Relaxed structures: ZrPd3

Films of ZrPd3 with (0001) faces were cut to different thicknesses. Each has the bulk's composition, and bare surfaces. The in-plane lattice was held at the bulk's, and all atoms relaxed.

The (0001) surface of ZrPd3 (P63/mmc), 6.9 Å film, relaxed in r2SCAN (VASP):
12
Lattice="5.6483 0 0 -2.8241 4.8915 0 0 0 17.605" pbc="T T F"
Pd 0 1.607 6.522
Pd -1.432 4.088 6.522
Pd 1.432 4.088 6.522
Zr 2.824 1.631 6.568
Zr 0 0 8.803
Pd 2.824 0 8.803
Pd -1.412 2.446 8.803
Pd 1.412 2.446 8.803
Zr 0 3.261 11.037
Pd 1.392 0.804 11.083
Pd 4.256 0.804 11.083
Pd 2.824 3.284 11.083

The (0001) surface of ZrPd3 (P63/mmc), 6.9 Å film, relaxed in PBEsol (VASP):
12
Lattice="5.6034 0 0 -2.8017 4.8527 0 0 0 17.605" pbc="T T F"
Pd 0 1.597 6.542
Pd -1.419 4.054 6.542
Pd 1.419 4.054 6.542
Zr 2.802 1.618 6.581
Zr 0 0 8.803
Pd 2.802 0 8.803
Pd -1.401 2.426 8.803
Pd 1.401 2.426 8.803
Zr 0 3.235 11.025
Pd 1.383 0.798 11.063
Pd 4.221 0.798 11.063
Pd 2.802 3.256 11.063

The (0001) surface of ZrPd3 (P63/mmc), 11.5 Å film, relaxed in r2SCAN (VASP):
20
Lattice="5.6483 0 0 -2.8241 4.8915 0 0 0 22.2101" pbc="T T F"
Pd 0 1.612 6.504
Pd -1.428 4.085 6.504
Pd 1.428 4.085 6.504
Zr 2.824 1.631 6.581
Zr 0 0 8.73
Pd -1.41 2.447 8.802
Pd 1.41 2.447 8.802
Pd 0 4.889 8.802
Pd 1.433 0.827 11.105
Pd 4.215 0.827 11.105
Pd 2.824 3.237 11.105
Zr 0 3.261 11.105
Pd -1.41 2.447 13.408
Pd 1.41 2.447 13.408
Pd 0 4.889 13.408
Zr 0 0 13.48
Zr 2.824 1.631 15.629
Pd 0 1.612 15.706
Pd -1.428 4.085 15.706
Pd 1.428 4.085 15.706

The (0001) surface of ZrPd3 (P63/mmc), 11.5 Å film, relaxed in PBEsol (VASP):
20
Lattice="5.6034 0 0 -2.8017 4.8527 0 0 0 22.2101" pbc="T T F"
Pd 0 1.601 6.545
Pd -1.416 4.052 6.545
Pd 1.416 4.052 6.545
Zr 2.802 1.618 6.606
Zr 0 0 8.759
Pd -1.399 2.427 8.819
Pd 1.399 2.427 8.819
Pd 0 4.851 8.819
Pd 1.425 0.822 11.105
Pd 4.179 0.822 11.105
Zr 0 3.235 11.105
Pd 2.802 3.208 11.105
Pd -1.399 2.427 13.391
Pd 1.399 2.427 13.391
Pd 0 4.851 13.391
Zr 0 0 13.451
Zr 2.802 1.618 15.604
Pd 0 1.601 15.665
Pd -1.416 4.052 15.665
Pd 1.416 4.052 15.665

The (0001) surface of ZrPd3 (P63/mmc), 16.1 Å film, relaxed in r2SCAN (VASP):
28
Lattice="5.6483 0 0 -2.8241 4.8915 0 0 0 26.8151" pbc="T T F"
Pd 0 1.614 6.483
Pd -1.426 4.084 6.483
Pd 1.426 4.084 6.483
Zr 2.824 1.631 6.562
Zr 0 0 8.695
Pd -1.409 2.447 8.787
Pd 1.409 2.447 8.787
Pd 0 4.889 8.787
Pd 1.436 0.829 11.094
Pd 4.212 0.829 11.094
Pd 2.824 3.233 11.094
Zr 0 3.261 11.097
Zr 0 0 13.408
Pd 2.824 0 13.408
Pd -1.412 2.446 13.408
Pd 1.412 2.446 13.408
Zr 2.824 1.631 15.719
Pd 0 1.658 15.721
Pd -1.388 4.063 15.721
Pd 1.388 4.063 15.721
Pd 2.824 0.003 18.028
Pd 1.415 2.444 18.028
Pd 4.234 2.444 18.028
Zr 0 0 18.12
Pd 1.398 0.807 20.332
Pd 4.25 0.807 20.332
Zr 0 3.261 20.253
Pd 2.824 3.277 20.332

The (0001) surface of ZrPd3 (P63/mmc), 16.1 Å film, relaxed in PBEsol (VASP):
28
Lattice="5.6034 0 0 -2.8017 4.8527 0 0 0 26.8151" pbc="T T F"
Pd 0 1.602 6.548
Pd -1.414 4.052 6.548
Pd 1.414 4.052 6.548
Zr 2.802 1.618 6.613
Zr 0 0 8.751
Pd -1.399 2.428 8.827
Pd 1.399 2.428 8.827
Pd 0 4.85 8.827
Pd 1.427 0.824 11.115
Pd 4.177 0.824 11.115
Zr 0 3.235 11.116
Pd 2.802 3.205 11.115
Zr 0 0 13.408
Pd 2.802 0 13.408
Pd -1.401 2.426 13.408
Pd 1.401 2.426 13.408
Pd 0 1.648 15.7
Zr 2.802 1.618 15.699
Pd -1.375 4.029 15.7
Pd 1.375 4.029 15.7
Pd 2.802 0.002 17.989
Pd 1.403 2.425 17.989
Pd 4.2 2.425 17.989
Zr 0 0 18.064
Zr 0 3.235 20.202
Pd 1.388 0.801 20.267
Pd 4.216 0.801 20.267
Pd 2.802 3.25 20.267

The (0001) surface of ZrPd3 (P63/mmc), 20.7 Å film, relaxed in r2SCAN (VASP):
36
Lattice="5.6483 0 0 -2.8241 4.8915 0 0 0 31.4202" pbc="T T F"
Pd 0 1.614 6.452
Zr 2.824 1.631 6.533
Pd -1.426 4.084 6.452
Pd 1.426 4.084 6.452
Zr 0 0 8.668
Pd -1.409 2.447 8.757
Pd 1.409 2.447 8.757
Pd 0 4.888 8.757
Pd 1.436 0.829 11.069
Pd 4.212 0.829 11.069
Pd 2.824 3.234 11.069
Zr 0 3.261 11.071
Zr 0 0 13.375
Pd 2.824 0.001 13.388
Pd 1.413 2.445 13.388
Pd 4.236 2.445 13.388
Zr 2.824 1.631 15.71
Pd 0 1.659 15.71
Pd -1.387 4.062 15.71
Pd 1.387 4.062 15.71
Zr 0 0 18.045
Pd 2.824 0.001 18.032
Pd 1.413 2.445 18.032
Pd 4.236 2.445 18.032
Zr 0 3.261 20.349
Pd 1.436 0.829 20.352
Pd 4.212 0.829 20.352
Pd 2.824 3.234 20.352
Pd -1.409 2.447 22.663
Pd 1.409 2.447 22.663
Pd 0 4.888 22.663
Zr 0 0 22.753
Zr 2.824 1.631 24.887
Pd 0 1.614 24.968
Pd -1.426 4.084 24.968
Pd 1.426 4.084 24.968

The (0001) surface of ZrPd3 (P63/mmc), 20.7 Å film, relaxed in PBEsol (VASP):
36
Lattice="5.6034 0 0 -2.8017 4.8527 0 0 0 31.4202" pbc="T T F"
Pd 0 1.603 6.554
Zr 2.802 1.618 6.616
Pd -1.414 4.051 6.554
Pd 1.414 4.051 6.554
Zr 0 0 8.752
Pd -1.399 2.428 8.833
Pd 1.399 2.428 8.833
Pd 0 4.85 8.833
Pd 1.427 0.824 11.122
Pd 4.176 0.824 11.122
Zr 0 3.235 11.119
Pd 2.802 3.205 11.122
Zr 0 0 13.4
Pd 2.802 0.001 13.416
Pd 1.401 2.426 13.416
Pd 4.202 2.426 13.416
Pd 0 1.649 15.71
Zr 2.802 1.618 15.71
Pd -1.374 4.028 15.71
Pd 1.374 4.028 15.71
Zr 0 0 18.02
Pd 2.802 0.001 18.004
Pd 1.401 2.426 18.004
Pd 4.202 2.426 18.004
Pd 1.427 0.824 20.298
Pd 4.176 0.824 20.298
Zr 0 3.235 20.301
Pd 2.802 3.205 20.298
Pd -1.399 2.428 22.587
Pd 1.399 2.428 22.587
Pd 0 4.85 22.587
Zr 0 0 22.668
Zr 2.802 1.618 24.804
Pd 0 1.603 24.866
Pd -1.414 4.051 24.866
Pd 1.414 4.051 24.866
